Relaxed structures: BN

Biaxial strain was applied to BN in the (0001) plane. Positive strain is tensile. The atoms and the rest of the lattice relaxed, so that the only stress is the imposed one.

BN (P63/mmc), -1.5% biaxial strain in the (0001) plane, relaxed in LDA (Quantum ESPRESSO):
{"group": "P6_3/mmc", "cell": {"a": 2.454, "c": 6.503}, "sites": [["B", "2b", 0, 0, 0.25], ["N", "2d", "1/3", "2/3", 0.75]]}

BN (P63/mmc), -2.25% biaxial strain in the (0001) plane, relaxed in rev-vdW-DF2 (VASP):
{"group": "P6_3/mmc", "cell": {"a": 2.453, "c": 6.521}, "sites": [["B", "2b", 0, 0, 0.25], ["N", "2d", "1/3", "2/3", 0.75]]}

BN (P63/mmc), -2.25% biaxial strain in the (0001) plane, relaxed in LDA (Quantum ESPRESSO):
{"group": "P6_3/mmc", "cell": {"a": 2.435, "c": 6.495}, "sites": [["B", "2b", 0, 0, 0.25], ["N", "2d", "1/3", "2/3", 0.75]]}

BN (P63/mmc), -2.25% biaxial strain in the (0001) plane, other dimensions held, relaxed in rev-vdW-DF2 (VASP):
{"group": "P6_3/mmc", "cell": {"a": 2.453, "c": 6.548}, "sites": [["B", "2b", 0, 0, 0.25], ["N", "2d", "1/3", "2/3", 0.75]]}

BN (P63/mmc), -2.25% biaxial strain in the (0001) plane, other dimensions held, relaxed in LDA (Quantum ESPRESSO):
{"group": "P6_3/mmc", "cell": {"a": 2.435, "c": 6.518}, "sites": [["B", "2b", 0, 0, 0.25], ["N", "2d", "1/3", "2/3", 0.75]]}
